Relaxed structures from a DFT study of P on Ti's site in BaTiO3 (P4mm)

They can include metastable forms and reference structures, such as a clean host or a free molecule. Learned potentials proposed many of the starting structures, and made any amorphous part.

A periodic cell (Ba12O36PTi11, charge +1), relaxed in r2SCAN:
60
Lattice="-3.972 -7.944 -4.1134 3.972 -7.944 4.1134 -7.944 3.972 4.1134" pbc="T T T"
Ba -3.901 -7.863 -4.025
Ti -5.993 -5.958 -2.171
O -1.959 -8.198 -2.001
O -4.25 -5.914 -1.99
O -1.998 -5.973 -0.59
Ba -3.908 -7.869 -0.094
Ba -3.957 -11.921 0.015
O -5.95 -9.937 0.038
Ba -7.925 -7.955 -0.004
Ba -0.016 -7.918 -0.013
Ba -3.964 -4.018 -0.044
Ba -7.96 -3.932 0.036
O -1.984 -9.983 0.102
O -6.031 -5.964 0.147
Ba 0.061 -3.948 0.113
O -5.956 -1.966 0.114
O -1.975 -1.99 0.079
Ti -5.908 -9.931 1.833
Ti -1.917 -1.974 1.927
Ti -1.951 -9.96 1.96
O -2.004 -7.905 2.037
Ti -5.945 -5.985 1.969
O -3.97 -5.952 2.043
O -0.066 -5.972 2.043
O -2.022 -4.015 2.036
Ti -5.839 -1.997 1.963
O -5.974 -11.86 2.149
O -2.086 -11.869 2.118
O -0.01 -9.964 2.104
O -7.926 -9.936 2.139
O -4.018 -9.902 2.125
O -5.953 -7.978 2.146
O 1.98 -7.963 2.12
O -7.929 -6.05 2.133
Ti -9.848 -5.966 2.065
O 1.973 -4.058 2.134
O -6.009 -3.944 2.111
O -4.001 -2.009 2.092
O -0.036 -2.038 2.097
O -7.969 -1.843 2.109
P -9.509 -1.567 2.108
O -9.783 -0.025 2.109
O -5.965 0.022 2.101
O -2.06 -0.043 2.086
O -4.084 2.011 2.117
Ti -1.956 -5.946 2.315
Ba -3.931 -7.91 4.044
Ba 0.013 -7.959 4.105
O -1.999 -5.945 4.135
Ba -3.98 -3.961 4.107
Ba -7.899 -7.987 4.154
O 1.907 -5.971 4.17
O -5.941 -5.941 4.242
O -5.941 -1.992 4.236
O -5.956 1.938 4.152
O -5.971 -9.946 4.809
Ti -5.896 -5.832 6.101
Ti -5.897 -1.947 6.112
O -3.983 -5.922 6.224
Ti -1.975 -5.982 6.335

A periodic cell (Ba12O36PTi11, charge -1), relaxed in r2SCAN:
60
Lattice="-3.972 -7.944 -4.1134 3.972 -7.944 4.1134 -7.944 3.972 4.1134" pbc="T T T"
P -2.266 -6.258 -2.321
O -2.099 -7.898 -2.161
Ti -6.006 -5.958 -2.157
O -3.89 -6.082 -2.141
O -1.964 -11.881 -2.002
O -3.934 -9.938 -2.005
O -5.915 -7.939 -1.992
O -7.876 -5.945 -1.995
Ba -3.891 -4.018 -0.083
Ba -3.954 -11.893 -0.003
Ba -7.921 -7.939 -0.008
Ba -3.974 -7.947 0.039
Ba -7.89 -3.971 -0.013
O -5.834 -2.012 0.044
O -1.973 -13.887 0.108
O -5.92 -9.921 0.145
O -1.988 -9.881 0.119
O -9.936 -5.994 0.067
O -5.89 -5.975 0.118
O -1.974 -1.97 0.116
O -2.032 -6.013 0.361
Ti -9.955 -6.036 1.916
Ti -5.883 -1.983 1.915
Ti -5.986 -9.935 1.975
Ti -1.984 -9.88 2.004
Ti -5.925 -5.92 2.004
Ti -1.968 -1.984 1.96
O -5.915 -11.913 2.128
O -1.902 -11.945 2.106
O 1.966 -11.639 2.057
O -7.913 -9.915 2.119
O -0.003 -9.833 2.064
O 2.001 -7.856 2.102
O -7.96 -5.902 2.077
Ti -2.009 -5.947 2.113
O 0.039 -5.938 2.143
O -5.837 -4.002 2.071
O -7.635 -2.05 2.056
O -3.855 -1.988 2.139
O -5.873 0.024 2.088
O -3.95 -9.946 2.16
O -5.946 -7.966 2.161
O -1.998 -7.971 2.207
O -3.978 -5.992 2.215
O -1.959 -3.961 2.161
Ba -7.991 -3.888 4.019
Ba -8.035 -0.108 3.973
Ba -7.941 -7.908 4.09
Ba 0.013 -7.932 4.093
O -5.991 -5.864 4.141
Ba -3.971 -3.948 4.101
Ba -4.038 -8.003 4.181
O -5.914 -1.954 4.232
O -6.057 -10.043 4.299
O -1.949 -5.953 4.261
Ti -6.032 -5.914 6.006
Ti -2.034 -5.965 6.11
Ti -5.99 -1.997 6.068
O -3.922 -5.921 6.176
Ba -4.04 -4.044 8.119

A periodic cell (Ba12O36PTi11, atomic moments summing to 0.8 μB), relaxed in r2SCAN:
60
Lattice="-3.972 -7.944 -4.1134 3.972 -7.944 4.1134 -7.944 3.972 4.1134" pbc="T T T"
P -2.258 -6.246 -2.335
O -2.022 -7.785 -2.083
Ti -6.052 -5.955 -2.146
O -3.789 -6.007 -2.072
O -1.963 -11.887 -2.015
O -3.913 -9.907 -2.004
O -5.891 -7.921 -1.992
O -7.886 -5.947 -2.006
Ba -3.962 -11.906 -0.008
Ba -3.968 -7.941 0.035
Ba -7.906 -3.972 -0.019
Ba -3.914 -3.995 -0.05
O -1.952 -13.893 0.122
O -5.929 -9.922 0.11
O -1.981 -9.895 0.107
O -9.926 -5.962 0.094
O -5.904 -5.967 0.107
O -5.873 -2.002 0.063
O -1.965 -1.973 0.108
O -2 -5.99 0.285
Ti -5.984 -9.931 1.921
Ti -9.953 -6.081 1.942
Ti -5.943 -1.983 1.928
Ti -1.991 -9.888 1.99
Ti -5.945 -5.925 1.99
Ti -1.989 -1.982 1.955
O -5.924 -11.906 2.132
O -1.91 -11.946 2.113
O 1.981 -11.736 2.07
O -7.904 -9.922 2.121
O -3.953 -9.944 2.136
O 0.002 -9.869 2.076
O -5.943 -7.969 2.14
O 2.005 -7.886 2.1
O -7.948 -5.913 2.087
Ti -2.011 -5.945 2.058
O 0.047 -5.946 2.143
O -5.872 -3.993 2.084
O -1.945 -3.953 2.148
O -7.731 -2.018 2.072
O -3.871 -1.975 2.117
O -5.893 0.026 2.105
O -1.983 -7.966 2.173
O -3.969 -5.98 2.176
Ba -7.975 -3.92 4.048
Ba -8.017 -0.087 4.007
Ba -4.014 -7.986 4.147
Ba -7.953 -7.921 4.086
Ba 0 -7.944 4.094
Ba -3.976 -3.964 4.083
Ba -3.959 -0.002 4.088
O -5.977 -5.901 4.163
O -5.921 -1.972 4.234
O -1.963 -5.952 4.251
O -6.001 -9.985 4.362
Ti -6.025 -5.979 6.028
Ti -2.053 -5.963 6.094
Ti -5.984 -2.039 6.074
O -3.934 -5.933 6.19
Ba -4.038 -4.04 8.133

A periodic cell (Ba12O36PTi11, charge +1), relaxed in r2SCAN:
60
Lattice="-3.972 -7.944 -4.1134 3.972 -7.944 4.1134 -7.944 3.972 4.1134" pbc="T T T"
Ba -3.978 -7.91 -4.077
Ti -6.14 -5.977 -2.074
O -2.012 -8.234 -2.032
O -5.885 -7.93 -1.956
O -7.944 -5.995 -1.974
O -3.404 -5.993 -1.965
Ba -0.097 -11.886 -0.065
Ba -0.134 -7.929 -0.067
Ba -3.886 -7.923 -0.039
Ba -3.942 -4.019 0.006
Ba -0.058 -4.028 -0.018
O -5.945 -9.928 0.117
O -5.912 -5.963 0.095
Ba -7.994 -3.956 0.053
O -1.985 -2.023 0.128
O -1.948 -13.925 0.2
O -2.005 -9.99 0.174
O -6 -2.02 0.166
O -1.994 -5.93 0.359
P -9.947 -1.585 1.678
Ti -5.99 -9.903 1.931
Ti -9.923 -6.003 1.906
Ti -2.039 -9.963 2.01
Ti -5.962 -5.971 1.97
Ti -5.786 -1.997 2.004
Ti -1.884 -2.033 1.977
O -7.934 -9.956 2.091
O -3.969 -9.979 2.15
O 0.01 -9.948 2.147
O -5.933 -7.963 2.102
O 1.976 -7.973 2.129
O -7.928 -6.058 2.066
Ti -2 -5.977 2.104
O 1.965 -4.085 2.118
O -6.045 -3.953 2.125
O -0.025 -2.089 2.099
O -8.544 -2.033 2.139
O -3.979 -1.988 2.116
O -6.043 -0.082 2.133
O -1.932 -11.976 2.177
O -5.972 -11.934 2.168
O -1.994 -7.986 2.183
O 0.022 -5.996 2.193
O -4.022 -5.946 2.186
O -2.013 -3.949 2.21
Ba -0.009 -7.959 4.119
Ba -3.93 -7.911 4.068
Ba -3.999 -3.978 4.125
Ba -0.017 -3.996 4.141
Ba -3.971 -0.023 4.11
O -5.978 1.887 4.148
O -6.008 -5.926 4.224
O -6.029 -2.029 4.194
O -5.985 -9.796 4.251
O -1.995 -5.971 4.311
O -5.974 -7.985 6.074
Ti -6.044 -5.845 6.053
Ti -6.015 -1.972 6.068
O -3.999 -5.975 6.239
Ti -2.119 -5.944 6.168

A periodic cell (Ba26O78PTi25, charge +1), relaxed in r2SCAN:
130
Lattice="11.9159 3.972 0 0 11.9159 -4.1134 3.972 0 12.3402" pbc="T T T"
Ti 2.014 9.895 -2.218
Ti 5.931 9.928 -2.165
Ti 9.901 9.945 -2.17
Ti 10.03 13.89 -2.151
O 1.979 7.856 -2
O 5.977 7.945 -2.01
O 4.003 9.857 -2.028
O 11.888 9.933 -2.023
O 7.921 9.96 -2.001
O 1.974 11.635 -2.031
O 9.887 11.933 -2
O 5.88 11.969 -1.988
O 11.887 13.824 -2.029
O 7.935 13.935 -2.007
Ba 4.03 4.031 -0.102
Ba 11.83 8.012 -0.087
Ba 3.878 11.944 -0.071
Ba 0.031 0.03 0.008
Ba 7.941 3.976 -0.049
Ba 3.963 7.962 -0.046
Ba 7.909 7.962 -0.032
Ba 7.928 11.901 -0.007
Ba 11.897 11.924 -0.039
O 1.979 2.143 0.126
O 1.974 5.985 0.119
O 5.946 5.959 0.148
O 5.934 9.936 0.127
O 9.908 9.935 0.135
O 9.933 13.91 0.098
O 5.91 2 0.164
O 9.96 5.965 0.165
O 1.98 9.891 0.152
P 1.98 2.408 1.664
Ti 1.931 6.084 1.945
Ti 9.932 13.918 1.938
Ti 6.126 2 1.998
O 1.982 3.949 1.954
Ti 5.839 5.979 1.988
Ti 9.743 5.964 2.005
Ti 1.969 9.988 1.973
Ti 5.913 9.95 1.964
Ti 9.896 9.951 1.978
O 3.382 1.966 2.127
O 5.881 3.937 2.137
O 10.003 4.015 2.131
O 7.933 5.936 2.112
O 12.493 5.943 2.126
O 3.946 5.952 2.116
O 1.974 7.933 2.128
O 5.942 7.923 2.125
O 9.975 7.901 2.134
O 3.965 9.922 2.126
O 7.944 9.905 2.117
O 11.92 9.921 2.111
O 5.952 11.91 2.103
O 9.923 11.906 2.108
O 11.907 13.895 2.113
O 13.898 15.868 2.16
Ba 12.007 4.008 4.05
Ba 3.924 3.957 4.115
Ba 7.944 3.974 4.13
Ba 11.93 7.934 4.104
Ba 3.96 7.959 4.121
Ba 7.917 7.971 4.117
Ba 3.975 11.915 4.121
Ba 7.929 11.923 4.092
Ba 11.895 11.927 4.106
O 5.894 1.981 4.181
O 5.948 5.948 4.202
O 9.98 5.957 4.176
O 5.948 9.949 4.247
O 9.925 9.935 4.222
O 13.888 9.898 4.213
O 9.918 13.908 4.227
O 13.89 13.903 4.246
O 1.981 2.031 4.448
Ti 5.924 1.984 6.059
Ti 5.944 5.963 6.057
Ti 9.95 5.961 6.057
Ti 5.948 9.944 6.11
Ti 9.915 9.939 6.068
Ti 13.883 9.925 6.07
Ti 9.912 13.9 6.062
Ti 13.897 13.91 6.087
O 7.936 1.981 6.188
O 5.953 3.965 6.193
O 9.931 3.971 6.203
O 3.97 5.956 6.204
O 7.952 5.952 6.184
Ti 13.893 5.981 6.191
O 5.955 7.935 6.191
O 9.927 7.946 6.202
O 3.963 9.944 6.233
O 7.947 9.942 6.221
O 11.909 9.939 6.212
O 9.917 11.926 6.226
O 13.895 11.921 6.223
O 11.904 13.908 6.238
O 4.001 1.984 6.281
O 11.88 5.96 6.276
O 13.892 7.984 6.299
O 5.953 11.95 6.258
Ba 3.967 3.995 8.209
Ba 7.943 3.979 8.175
Ba 11.901 3.968 8.215
Ba 3.965 7.927 8.172
Ba 7.948 7.929 8.17
Ba 11.896 7.96 8.213
Ba 7.916 11.946 8.232
Ba 11.906 11.92 8.181
O 5.963 1.995 8.325
O 5.958 5.949 8.308
O 9.927 5.961 8.329
O 5.96 9.859 8.256
O 9.924 9.95 8.338
O 13.876 9.955 8.341
O 13.893 5.962 8.381
O 13.898 13.919 8.355
Ti 5.951 2.019 10.144
Ti 5.95 5.973 10.157
Ti 9.925 5.971 10.161
Ti 13.892 5.96 10.212
O 3.969 2.004 10.345
O 7.938 2 10.339
O 5.952 3.972 10.319
O 9.942 3.979 10.327
O 7.957 5.955 10.32
O 13.864 7.962 10.338
O 13.901 3.981 10.36
O 11.914 5.957 10.357

A periodic cell (Ba12O36PTi11, charge +1), relaxed in HSE06:
60
Lattice="-3.972 -7.944 -4.1134 3.972 -7.944 4.1134 -7.944 3.972 4.1134" pbc="T T T"
Ba -3.977 -7.905 -4.085
Ti -6.156 -5.974 -2.087
O -2.012 -8.285 -2.021
O -7.932 -6.001 -1.971
O -3.389 -5.995 -1.955
O -5.877 -7.928 -1.942
Ba -0.104 -11.879 -0.072
Ba -0.14 -7.936 -0.088
Ba -3.883 -7.934 -0.048
Ba -3.942 -4.012 -0.005
Ba -0.056 -4.026 -0.041
Ba -7.993 -3.948 0.044
O -5.944 -9.929 0.146
O -5.903 -5.964 0.118
O -1.943 -13.925 0.228
O -2.003 -9.997 0.217
O -5.989 -2.02 0.181
O -1.98 -2.027 0.161
O -1.994 -5.928 0.378
P -9.951 -1.569 1.67
Ti -6.005 -9.888 1.924
Ti -9.92 -6.014 1.869
Ti -5.962 -5.969 1.946
Ti -2.054 -9.959 2.009
Ti -5.77 -1.989 1.982
Ti -1.872 -2.038 1.963
O -7.923 -9.954 2.091
O -5.932 -7.962 2.1
O 1.986 -7.975 2.142
O -7.918 -6.069 2.058
Ti -2.007 -5.967 2.088
O 1.97 -4.099 2.123
O -6.046 -3.949 2.123
O -0.03 -2.102 2.098
O -8.564 -2.035 2.139
O -3.987 -1.989 2.119
O -6.048 -0.104 2.141
O -1.932 -11.984 2.193
O -5.97 -11.946 2.171
O -3.959 -9.983 2.163
O 0.025 -9.943 2.161
O -1.995 -7.986 2.187
O 0.026 -5.995 2.199
O -4.022 -5.945 2.193
O -2.014 -3.948 2.221
Ba -0.01 -7.953 4.103
Ba -3.928 -7.907 4.054
Ba -4 -3.974 4.11
Ba -0.022 -3.991 4.13
Ba -3.974 -0.025 4.098
O -5.977 1.875 4.148
O -5.988 -9.783 4.247
O -6.014 -5.908 4.244
O -6.036 -2.032 4.216
O -1.997 -5.974 4.326
Ti -6.061 -5.826 6.031
Ti -6.032 -1.967 6.043
O -5.969 -7.974 6.069
Ti -2.136 -5.925 6.15
O -3.988 -5.97 6.236

A periodic cell (Ba12O36PTi11, net moment 1 μB), relaxed in HSE06:
60
Lattice="-3.972 -7.944 -4.1134 3.972 -7.944 4.1134 -7.944 3.972 4.1134" pbc="T T T"
Ti -6.006 -5.945 -2.203
O -4.286 -5.916 -1.974
O -1.96 -8.219 -1.945
O -2.002 -5.959 -0.586
Ba -3.905 -7.864 -0.106
Ba -3.952 -11.901 0.006
O -5.954 -9.915 0.045
Ba -3.976 -4.017 -0.046
Ba -7.962 -3.932 0.005
O -1.981 -9.99 0.148
O -9.917 -6.018 0.135
Ba -11.821 -3.883 0.083
Ba 0.093 -3.93 0.108
O -5.957 -1.994 0.112
O -1.979 -1.993 0.095
O -6.032 -5.972 0.17
Ti -5.898 -9.907 1.823
Ti -1.911 -1.961 1.912
Ti -5.825 -1.944 1.939
Ti -1.947 -9.957 1.953
O -1.992 -7.908 2.034
Ti -9.828 -5.962 2.001
Ti -5.949 -5.954 1.952
O -3.966 -5.957 2.039
O -0.075 -5.969 2.034
O -2.012 -4.018 2.024
O -2.092 -11.868 2.113
O -0.008 -9.971 2.116
O -7.943 -9.91 2.147
O -4.009 -9.871 2.121
O 1.982 -7.967 2.14
O -6.016 -3.989 2.121
O -4 -2.04 2.087
O -0.059 -2.035 2.102
O -7.969 -1.863 2.124
P -9.497 -1.56 2.119
O -5.946 -0.093 2.1
O -2.063 -0.052 2.07
O -9.755 -0.02 2.119
O -4.055 2.007 2.121
O -5.969 -11.75 2.172
O -5.95 -7.966 2.177
O -7.921 -6.061 2.158
O 1.956 -4.066 2.164
Ti -1.948 -5.935 2.287
Ba -3.922 -7.907 4.018
Ba -7.892 -7.973 4.145
Ba 0.014 -7.954 4.086
O -1.997 -5.936 4.083
Ba -7.952 -3.952 4.096
Ba -3.979 -3.942 4.085
Ba -3.954 0.01 4.076
O 1.908 -5.972 4.175
O -5.93 -5.936 4.288
O -5.933 -2.005 4.275
O -5.98 -9.946 4.834
Ti -5.875 -5.81 6.104
Ti -5.874 -1.928 6.108
O -3.986 -5.909 6.24
Ti -1.977 -5.941 6.255

A periodic cell (Ba12O36PTi11, charge -1), relaxed in HSE06:
60
Lattice="-3.972 -7.944 -4.1134 3.972 -7.944 4.1134 -7.944 3.972 4.1134" pbc="T T T"
P -2.265 -6.261 -2.312
O -2.107 -7.911 -2.165
Ti -6.016 -5.958 -2.183
O -3.895 -6.088 -2.139
O -1.959 -11.875 -1.994
O -3.929 -9.952 -1.999
O -5.918 -7.942 -1.987
O -7.862 -5.942 -1.985
Ba -3.887 -4.02 -0.107
Ba -3.96 -11.884 -0.004
Ba -7.909 -7.937 -0.025
Ba -3.981 -7.95 0.032
Ba -7.898 -3.97 -0.031
O -1.985 -13.887 0.124
O -9.944 -6.015 0.079
O -5.815 -2.02 0.058
O -1.971 -1.968 0.147
O -5.914 -9.921 0.179
O -1.992 -9.877 0.158
O -5.882 -5.979 0.153
O -2.036 -6.017 0.378
Ti -9.968 -6.052 1.884
Ti -5.876 -1.982 1.888
Ti -1.976 -1.984 1.948
Ti -5.993 -9.936 1.971
Ti -1.987 -9.867 1.992
Ti -5.926 -5.907 1.989
O -1.892 -11.958 2.117
O -5.915 -11.919 2.132
O 1.978 -11.608 2.064
O -7.904 -9.917 2.118
O -0.003 -9.821 2.064
O 2.011 -7.848 2.115
O -7.963 -5.901 2.08
Ti -2.02 -5.941 2.096
O 0.047 -5.936 2.145
O -5.83 -4.008 2.07
O -7.605 -2.04 2.068
O -5.859 0.03 2.082
O -3.941 -9.947 2.178
O -5.945 -7.974 2.176
O -1.999 -7.972 2.221
O -3.978 -5.995 2.235
O -1.96 -3.962 2.17
O -3.846 -1.988 2.16
Ba -8.055 -0.118 3.935
Ba -8.009 -3.886 3.987
Ba -7.953 -7.915 4.073
Ba 0.009 -7.931 4.082
Ba -3.966 -3.944 4.084
Ba -4.043 -8.01 4.16
O -6.004 -5.85 4.152
O -6.063 -10.05 4.309
O -1.936 -5.948 4.267
O -5.916 -1.954 4.26
Ti -6.049 -5.907 5.982
Ti -2.043 -5.968 6.075
Ti -6 -2.004 6.053
O -3.907 -5.913 6.172
Ba -4.038 -4.035 8.117

A periodic cell (Ba12O36PTi11, net moment 1 μB), relaxed in HSE06:
60
Lattice="-3.972 -7.944 -4.1134 3.972 -7.944 4.1134 -7.944 3.972 4.1134" pbc="T T T"
P -2.27 -6.259 -2.336
Ti -6.068 -5.96 -2.169
O -2.024 -7.785 -2.077
O -3.789 -6.009 -2.065
O -1.96 -11.879 -2.008
O -3.902 -9.909 -1.993
O -5.888 -7.918 -1.984
O -7.876 -5.945 -2.001
Ba -3.915 -3.983 -0.064
Ba -3.978 -7.95 0.041
Ba -7.903 -3.972 -0.039
O -1.954 -13.894 0.14
O -5.927 -9.926 0.14
O -1.981 -9.898 0.139
O -9.929 -5.968 0.115
O -5.903 -5.971 0.141
O -5.869 -2.002 0.083
O -1.962 -1.962 0.142
O -2.002 -5.992 0.3
Ti -5.989 -9.937 1.918
Ti -9.965 -6.095 1.919
Ti -5.945 -1.985 1.91
Ti -2 -1.987 1.945
Ti -1.994 -9.888 1.971
Ti -5.954 -5.919 1.975
Ti -2.02 -5.949 2.038
O -1.903 -11.959 2.12
O -5.922 -11.908 2.135
O 1.987 -11.7 2.083
O -7.891 -9.924 2.126
O -3.942 -9.949 2.148
O 0.005 -9.861 2.078
O -5.943 -7.976 2.144
O 2.01 -7.874 2.111
O -7.946 -5.909 2.093
O 0.054 -5.945 2.14
O -5.865 -4.001 2.081
O -1.943 -3.958 2.147
O -7.7 -2.014 2.083
O -3.86 -1.972 2.131
O -5.884 0.032 2.1
O -1.984 -7.971 2.175
O -3.963 -5.98 2.178
Ba -7.973 -3.918 4.033
Ba -8.027 -0.089 3.978
Ba -4.023 -7.981 4.126
Ba -7.952 -7.917 4.068
Ba -0.011 -7.942 4.078
Ba -3.98 -3.965 4.063
Ba 0 -3.962 4.094
Ba -3.961 -0.003 4.075
O -5.981 -5.896 4.178
O -1.959 -5.948 4.263
O -5.917 -1.971 4.259
O -6.005 -9.991 4.373
Ti -6.038 -5.974 6.005
Ti -2.063 -5.97 6.066
Ti -5.994 -2.048 6.055
O -3.919 -5.921 6.19
Ba -4.045 -4.048 8.113

A periodic cell (Ba12O36PTi11, charge +1), relaxed in DD-RSH-CAM:
60
Lattice="-3.972 -7.944 -4.1134 3.972 -7.944 4.1134 -7.944 3.972 4.1134" pbc="T T T"
Ba -3.986 -7.897 -4.078
Ti -6.17 -5.972 -2.075
O -2.012 -8.304 -2.023
O -7.943 -5.999 -1.963
O -3.373 -5.988 -1.959
O -5.881 -7.926 -1.94
Ba -0.117 -11.875 -0.081
Ba -3.879 -7.926 -0.065
Ba -0.149 -7.931 -0.106
Ba -0.068 -4.042 -0.054
Ba -3.946 -4.018 -0.009
O -5.907 -5.965 0.122
Ba -7.99 -3.936 0.052
O -2.005 -9.996 0.25
O -5.933 -9.93 0.159
O -5.977 -2.019 0.183
O -1.978 -2.028 0.177
O -1.947 -13.919 0.251
O -1.996 -5.932 0.4
P -9.96 -1.552 1.654
Ti -9.927 -6.027 1.847
Ti -6 -9.884 1.927
Ti -5.965 -5.976 1.941
Ti -2.052 -9.953 2.027
O -7.92 -6.073 2.046
Ti -5.759 -1.998 1.979
Ti -1.869 -2.043 1.967
O -7.916 -9.951 2.09
O -5.927 -7.96 2.094
O 1.986 -7.972 2.137
Ti -2.006 -5.968 2.096
O 1.97 -4.1 2.112
O -6.046 -3.95 2.121
O -0.026 -2.113 2.092
O -8.596 -2.028 2.131
O -3.977 -1.993 2.12
O -6.042 -0.118 2.135
O -1.942 -11.984 2.2
O -5.972 -11.948 2.178
O -3.959 -9.975 2.171
O 0.037 -9.941 2.158
O -1.992 -7.986 2.195
O 0.034 -5.994 2.2
O -4.023 -5.949 2.193
O -2.011 -3.95 2.223
Ba -3.915 -7.902 4.049
Ba -0.003 -7.951 4.102
Ba -3.995 -3.977 4.112
Ba -0.02 -3.99 4.137
Ba -3.959 -0.034 4.094
O -5.983 1.868 4.136
O -5.997 -9.763 4.244
O -6.018 -5.905 4.245
O -6.03 -2.033 4.219
O -1.992 -5.975 4.331
Ti -6.059 -5.824 6.022
Ti -6.033 -1.973 6.031
O -5.973 -7.968 6.051
O -3.989 -5.974 6.234
Ti -2.137 -5.915 6.152

A periodic cell (Ba12O36PTi11, net moment 1 μB), relaxed in DD-RSH-CAM:
60
Lattice="-3.972 -7.944 -4.1134 3.972 -7.944 4.1134 -7.944 3.972 4.1134" pbc="T T T"
P -2.292 -6.286 -2.348
Ti -6.075 -5.96 -2.167
O -2.03 -7.792 -2.08
O -3.791 -6.019 -2.068
O -1.955 -11.884 -2.005
O -3.895 -9.912 -1.992
O -5.896 -7.912 -1.982
O -7.875 -5.944 -2.005
Ba -3.913 -3.992 -0.075
Ba -3.986 -7.948 0.045
Ba -7.899 -3.975 -0.041
O -5.926 -9.924 0.142
O -9.929 -5.979 0.119
O -5.855 -2.003 0.079
O -1.96 -13.895 0.153
O -1.985 -9.895 0.157
O -5.906 -5.974 0.156
O -1.962 -1.962 0.157
O -2.004 -5.99 0.325
Ti -5.993 -9.938 1.911
Ti -9.968 -6.112 1.91
Ti -5.922 -1.988 1.898
Ti -1.992 -1.985 1.949
Ti -1.993 -9.881 1.977
Ti -5.952 -5.915 1.977
O -1.906 -11.965 2.121
O -5.92 -11.904 2.13
O 1.982 -11.659 2.074
O -7.888 -9.926 2.126
O -3.943 -9.947 2.149
O 0.001 -9.855 2.073
O 2.011 -7.869 2.109
O -7.953 -5.911 2.093
Ti -2.024 -5.949 2.052
O 0.058 -5.948 2.141
O -5.86 -4.004 2.079
O -1.949 -3.951 2.148
O -7.66 -2.014 2.08
O -3.851 -1.971 2.131
O -5.881 0.038 2.087
O -5.943 -7.981 2.15
O -1.99 -7.972 2.181
O -3.967 -5.979 2.188
Ba -7.979 -3.912 4.025
Ba -8.034 -0.096 3.962
Ba -4.029 -7.991 4.131
Ba -7.958 -7.919 4.069
Ba -0.004 -7.942 4.072
Ba -3.974 -3.959 4.067
Ba 0.001 -3.956 4.09
Ba -3.956 -0.005 4.075
O -5.985 -5.888 4.166
O -1.958 -5.948 4.265
O -5.916 -1.975 4.273
O -6.012 -10.001 4.38
Ti -6.047 -5.95 5.985
Ti -2.06 -5.968 6.061
Ti -5.997 -2.041 6.057
O -3.911 -5.92 6.179
Ba -4.043 -4.05 8.111

A periodic cell (Ba12O36PTi11, charge -1), relaxed in DD-RSH-CAM:
60
Lattice="-3.972 -7.944 -4.1134 3.972 -7.944 4.1134 -7.944 3.972 4.1134" pbc="T T T"
P -2.289 -6.291 -2.329
O -2.119 -7.923 -2.179
Ti -6.022 -5.96 -2.188
O -3.9 -6.104 -2.149
O -1.956 -11.877 -1.993
O -3.928 -9.955 -1.999
O -5.919 -7.944 -1.984
O -7.854 -5.942 -1.987
Ba -3.877 -4.025 -0.118
Ba -3.958 -11.879 -0.003
Ba -3.984 -7.952 0.041
Ba -7.906 -7.94 -0.03
Ba -7.892 -3.974 -0.035
O -1.988 -13.888 0.131
O -5.798 -2.023 0.053
O -5.909 -9.918 0.185
O -1.998 -9.876 0.186
O -5.88 -5.984 0.176
O -1.972 -1.97 0.164
O -2.038 -6.014 0.401
Ti -9.975 -6.066 1.871
Ti -5.861 -1.985 1.874
Ti -1.975 -1.986 1.949
Ti -5.999 -9.935 1.967
Ti -1.987 -9.853 2.006
Ti -5.918 -5.9 2
O -1.885 -11.97 2.118
O -5.908 -11.918 2.128
O 1.976 -11.575 2.055
O -7.901 -9.917 2.116
O -0.004 -9.812 2.06
O 2.01 -7.847 2.11
O -7.97 -5.899 2.074
Ti -2.024 -5.939 2.113
O 0.051 -5.937 2.149
O -5.826 -4.009 2.068
O -7.576 -2.034 2.062
O -5.854 0.035 2.068
O -3.94 -9.946 2.188
O -5.942 -7.982 2.185
O -2.003 -7.971 2.231
O -3.981 -5.994 2.246
O -1.963 -3.959 2.179
O -3.845 -1.985 2.161
Ba -8.065 -0.127 3.913
Ba -8.023 -3.874 3.97
Ba -7.957 -7.912 4.07
Ba 0.015 -7.926 4.082
O -6.013 -5.837 4.142
Ba -3.962 -3.937 4.088
Ba -4.046 -8.009 4.171
O -5.973 1.917 4.191
O -6.073 -10.063 4.308
O -1.93 -5.943 4.269
O -5.917 -1.955 4.276
Ti -6.062 -5.888 5.963
Ti -2.039 -5.965 6.073
Ti -6.005 -2.001 6.058
O -3.894 -5.914 6.158
Ba -4.04 -4.039 8.107

A periodic cell (Ba12O36PTi11, net moment 1 μB), relaxed in DD-RSH-CAM:
60
Lattice="-3.972 -7.944 -4.1134 3.972 -7.944 4.1134 -7.944 3.972 4.1134" pbc="T T T"
Ti -6.023 -5.948 -2.214
O -8.017 -5.933 -1.992
O -4.313 -5.917 -1.972
O -1.955 -8.244 -1.947
O -1.996 -5.954 -0.609
Ba -3.892 -7.859 -0.124
Ba -3.975 -4.022 -0.053
Ba -3.955 -11.901 -0.002
O -5.958 -9.915 0.045
Ba -7.965 -3.931 0.003
O -1.978 -9.996 0.148
O -9.909 -6.029 0.135
Ba -11.806 -3.878 0.099
Ba 0.096 -3.934 0.113
O -5.96 -1.995 0.119
O -1.978 -1.996 0.095
O -6.035 -5.971 0.187
Ti -5.899 -9.901 1.816
Ti -1.956 -9.964 1.94
Ti -1.921 -1.963 1.905
Ti -5.823 -1.947 1.932
O -1.992 -7.9 2.038
Ti -9.826 -5.976 1.995
Ti -5.959 -5.955 1.954
O -3.968 -5.957 2.045
O -0.084 -5.968 2.04
O -2.013 -4.027 2.026
O -2.096 -11.863 2.107
O -0.015 -9.968 2.121
O -7.943 -9.904 2.143
O -4.008 -9.866 2.11
O 1.987 -7.965 2.147
O -6.019 -3.984 2.124
O -4.001 -2.043 2.084
O -0.073 -2.041 2.096
O -7.961 -1.851 2.123
P -9.478 -1.545 2.121
O -5.934 -0.105 2.1
O -2.067 -0.058 2.059
O -9.733 -0.016 2.12
O -5.962 -11.732 2.174
O -5.949 -7.966 2.175
O -7.917 -6.067 2.16
O 1.959 -4.07 2.166
Ti -1.952 -5.935 2.295
Ba -3.921 -7.901 4.011
Ba 0.011 -7.957 4.08
O -2.001 -5.935 4.071
Ba -7.957 -3.956 4.098
Ba -3.988 -3.945 4.08
Ba -3.956 0.008 4.067
Ba -7.887 -7.968 4.154
O 1.906 -5.972 4.175
O -5.927 -5.935 4.306
O -5.933 -2.006 4.297
O -5.972 -9.937 4.859
Ti -5.874 -5.807 6.112
Ti -5.875 -1.934 6.116
O -3.987 -5.897 6.247
Ti -1.981 -5.941 6.246
